C10H8As3O6Nb (C2)

C10H8As3O6Nb was built from C10H8N3O6V (C2) by replacing N by As, then replacing V by Nb.

How was it computed?
Structure relaxed by r2SCAN+D3(BJ) in our DFT code. Relaxed separately: the hybrid HSE06+D3 (VASP).

Computing times, on virtual CPUs of a shared AMD EPYC server
Method | k-points | One run
r2SCAN+D3(BJ) (our DFT code) | 4×4×4 | 2.9 min on 1 CPU
r2SCAN+D3(BJ) (VASP) | 4×4×4 | not given
HSE06+D3 (VASP) | 2×2×2 | not given
HSE12 (VASP) | 2×2×3 | not given
One run is the wall time to compute the 28-atom cell from scratch, at fixed geometry with those k-points, plus any analysis of its bands, orbitals and charges, which differs between methods. Semilocal runs correct the energies, forces and stresses of HSE06+D3 (VASP) for a coarse k-mesh, and a single run's time leaves them out.

A machine-learned potential finds that this structure, once disturbed, distorts and gains at least 81 meV per atom. The formation energy's elemental references include diamond-cubic C. HSE06+D3 (VASP): In tests on layered crystals, this functional mostly had a layer's own lattice within 1%, but put the layers 2 to 3% too far apart. The HSE06+D3 k-mesh is coarse, which can put its gap about 0.1 eV off.

Where are the atoms?
The crystal is monoclinic, C2 (No. 5), with a = 10.097 Å, b = 14.932 Å, c = 6.479 Å, β = 129.1°. Its sites are H 4c (0.2616, 0.4317, 0.502), 4c (0.1315, 0.0033, 0.839), 2a (0, 0.0693, 0), 2b (0, 0.5533, 1/2), 4c (0.0860, 0.2386, 0.414); C 4c (0.3425, 0.2884, 0.189), 4c (0.4075, 0.3644, 0.111), 4c (0.4201, 0.4573, 0.097), 2a (0, 0.9967, 0), 2b (0, 0.4808, 1/2), 4c (0.0469, 0.2979, 0.460); As 2a (0, 0.8024, 0), 4c (0.0790, 0.4125, 0.363); O 4c (0.1679, 0.5756, 0.266), 4c (0.3748, 0.2065, 0.152), 4c (0.2680, 0.3025, 0.278); Nb 2a (0, 0.6394, 0).

What does the calculation predict?
Method | Band gap (eV) | Formation energy (eV/atom) | Volume per atom (Å³) | Harmonic-mean electron mass (m_e)
r2SCAN+D3(BJ) | 1.77 | −0.245 | 13.54 | 1.023
HSE06+D3 | 2.78 | n/a | 14.15 | n/a

In r2SCAN+D3(BJ) the gap is nearly direct; the conduction edge is mainly C p and As p. The machine-learned potential SevenNet-0+D3(BJ) has no result, as it relaxes the crystal to another structure.

What is known of its stability?
At 0 K, rVV10 in our DFT code finds it unstable, with imaginary vibration at the zone centre (down to 109i cm⁻¹).